ZrPtPd2 (P4/mmm)

This crystal was built from HfPtPd2 (P4/mmm) by replacing Hf by Zr.

We optimised the atoms and lattice with plane-wave r2SCAN in our DFT code, keeping the symmetry. For comparison we relaxed it with the hybrid HSE06 (our DFT code).

Computing times, on virtual CPUs of a shared AMD EPYC server
Method | k-points | One run
r2SCAN (our DFT code) | 9×9×9 | 26 s on 1 CPU
SCAN (VASP) | 9×9×9 | not given
mBEEF (VASP) | 9×9×9 | not given
HSE06 (our DFT code) | 7×7×7 | 47 s on 2 CPUs
HSEsol+SOC (our DFT code) | 7×7×7 | 80 s on 8 CPUs
One run is the wall time to compute the 4-atom cell from scratch, at fixed geometry with those k-points, plus any analysis of its bands, orbitals and charges, which differs between methods.

The plasma energy is the unscreened one, from the bands' slopes on the Fermi surface, which was sampled on a fine grid of its own, and not on the k-mesh. It is not the plasmon's energy, which is shifted by transitions between bands. Among metals that have been measured, Drude fits to optical data mostly come within 10% of such values for simple and noble metals. They are up to about 40% lower for transition metals and their compounds, and lower still for strongly correlated ones. The mean over directions is a root mean square. Spin-orbit coupling can matter with Pt: in tests on metals with 5d elements, it lowered the plasma energy by 5% typically and 17% at most. The resistivity is only the part that phonons cause in a perfect, ordered crystal, by the Boltzmann equation with harmonic phonons and no thermal expansion. In tests, half of 74 compounds measured 1.1 to 2 times r2SCAN's value, or 1.2 to 2.1 times PBEsol's, in part from their defects. A quarter measured more, carbides often several times as much, and a few about a third less than was computed. Spin-orbit coupling is left out, and can matter with Pt: in tests with Ta, W, Re, Ir and Pt, leaving it out put the resistivity 4 to 36% low. The mean over directions is the inverse of the mean conductivity, and is near a polycrystal's value. HSE06 tends to make a metal's bands too wide and its moments too large, so a GGA is often nearer to measurement.

data_ZrPtPd2
_symmetry_space_group_name_H-M 'P4/mmm'
_symmetry_Int_Tables_number 123
_cell_length_a 3.985
_cell_length_b 3.985
_cell_length_c 4.048
_cell_angle_alpha 90
_cell_angle_beta 90
_cell_angle_gamma 90
loop_
_atom_site_label
_atom_site_fract_x
_atom_site_fract_y
_atom_site_fract_z
Pd1 0 0.5 0.5
Zr1 0 0 0
Pt1 0.5 0.5 0

Property | Method and value
Formation energy (eV/atom) | r2SCAN gives −0.949, HSE06 gives −1.077
Volume per atom (Å³) | r2SCAN gives 16.07, HSE06 gives 15.96
Resistivity from phonons at 300 K (mean over directions), in μΩ cm | r2SCAN gives 13.8
Drude plasma energy (mean over directions), in eV | r2SCAN gives 2.61

It has no band gap in r2SCAN. It has none in HSE06 or HSEsol+SOC either.

At 0 K, r2SCAN finds no imaginary vibration in a supercell of 108 atoms.